Relaxed structures: Ta3NbTi2C6

One point defect at a time was put into Ta3NbTi2C6: Ta vacancy (site 1 of 3); N interstitial. The perfect cell has 24 atoms. Its lattice was held, and the atoms relaxed.

A neutral Ta vacancy (site 1 of 3) in Ta3NbTi2C6 (Pm), 24-atom cell, relaxed in PBE (VASP):
23
Lattice="-5.4285 3.1406 -0.0001 5.4285 3.1406 0.0001 0.0016 -3.1406 -7.6806" pbc="T T T"
Nb 2.685 -1.577 -7.659
Nb 2.685 1.577 -7.659
C -1.821 0 -6.388
C 3.574 0 -6.361
C 0.932 -1.532 -6.35
C 0.932 1.532 -6.35
Ta -0.873 -1.591 -5.177
Ta -0.873 1.591 -5.177
Ti 1.798 0 -5.064
Ti 1.795 3.141 -5.136
C 0.023 3.141 -3.853
C 0.014 0 -3.824
C -2.726 1.563 -3.841
C 2.703 1.578 -3.841
Ta -1.82 3.141 -2.613
Ti 0.902 1.548 -2.526
Ti -4.527 1.592 -2.526
Ta 3.648 3.141 -2.505
C -0.908 1.6 -1.318
C -3.589 3.141 -1.327
C 1.79 3.141 -1.298
C -0.908 4.681 -1.318
Ta -0.002 3.141 -0.028

A neutral N interstitial in Ta3NbTi2C6 (Pm), 24-atom cell, relaxed in PBE (VASP):
25
Lattice="-5.4285 3.1406 -0.0001 5.4285 3.1406 0.0001 0.0016 -3.1406 -7.6806" pbc="T T T"
Nb 2.703 -1.508 -7.613
C 3.674 0.009 -6.377
C -1.754 0.116 -6.377
C 0.748 1.633 -6.429
C 0.889 -1.508 -6.342
N 1.962 1.633 -5.883
Ta -0.878 -1.508 -5.071
Ta -0.992 1.633 -5.057
Ti 1.788 -0.062 -4.984
Ti -3.64 0.187 -4.984
C 0.011 0.058 -3.81
C -2.722 1.633 -3.765
C 0.011 3.209 -3.81
C 2.719 1.633 -3.704
Ti 0.941 1.633 -2.568
Ta -1.806 0.042 -2.514
Ti -4.513 1.633 -2.517
Ta -1.806 3.225 -2.514
C -0.888 1.633 -1.287
C -3.64 3.202 -1.287
C 1.788 3.204 -1.287
C -0.88 4.774 -1.266
Nb -2.704 1.633 -0.054
Ta -0.021 0.094 -0.044
Ta -0.021 3.173 -0.044
